Crystal record: Pb2MgSn2Te5 (P4mm)

This crystal was built from Pb2CdSn2Te5 (P4mm; itself made from PbTe by substitution) by replacing Cd by Mg.

The geometry is from r2SCAN (VASP, 450 eV cutoff) under symmetry constraints. Values from PBEsol (VASP) and the machine-learned potential PET-MAD-S 1.6 follow a separate relaxation.

Computing times, on virtual CPUs of a shared AMD EPYC server
Method | k-points | One run
r2SCAN (VASP) | 7×7×2 | 5.1 min on 6 CPUs
PBEsol (VASP) | 7×7×2 | 4.9 min on 1 CPU
PET-MAD-S 1.6 | n/a | under 1 s on 1 CPU
One run is the wall time to compute the 10-atom cell from scratch, at fixed geometry with those k-points, plus any analysis of its bands, orbitals and charges, which differs between methods.

A machine-learned potential finds that this structure, once disturbed, distorts and gains at least 95 meV per atom. In a related crystal, the density of states at E_F still moved on a denser k-mesh. The density of states is a broadened average over interpolated bands, and can be 20% or more from the value at the Fermi level itself.

data_Pb2MgSn2Te5
_symmetry_space_group_name_H-M 'P4mm'
_symmetry_Int_Tables_number 99
_cell_length_a 4.441
_cell_length_b 4.441
_cell_length_c 16.031
_cell_angle_alpha 90
_cell_angle_beta 90
_cell_angle_gamma 90
loop_
_atom_site_label
_atom_site_fract_x
_atom_site_fract_y
_atom_site_fract_z
Mg1 0 0 0.3622
Sn1 0 0 0.5485
Sn2 0 0 0.7425
Te1 0.5 0.5 0.1415
Te2 0.5 0.5 0.3481
Te3 0.5 0.5 0.5471
Te4 0.5 0.5 0.744
Te5 0.5 0.5 0.9406
Pb1 0 0 0.9589
Pb2 0 0 0.1667

At 0 K, PET-MAD-S 1.6 finds it unstable, with imaginary vibration at the zone centre (down to 42i cm⁻¹).

Property | r2SCAN | PBEsol | PET-MAD-S 1.6
Formation energy (eV/atom) | −0.241 | −0.213 | −0.271
Volume per atom (Å³) | 31.61 | 30.48 | 31.76
Density of states at E_F (states/eV per atom) | 0.24 | 0.29 | n/a

It has no band gap in r2SCAN, and the states at the Fermi level are mainly Sn p, Te p and Pb p.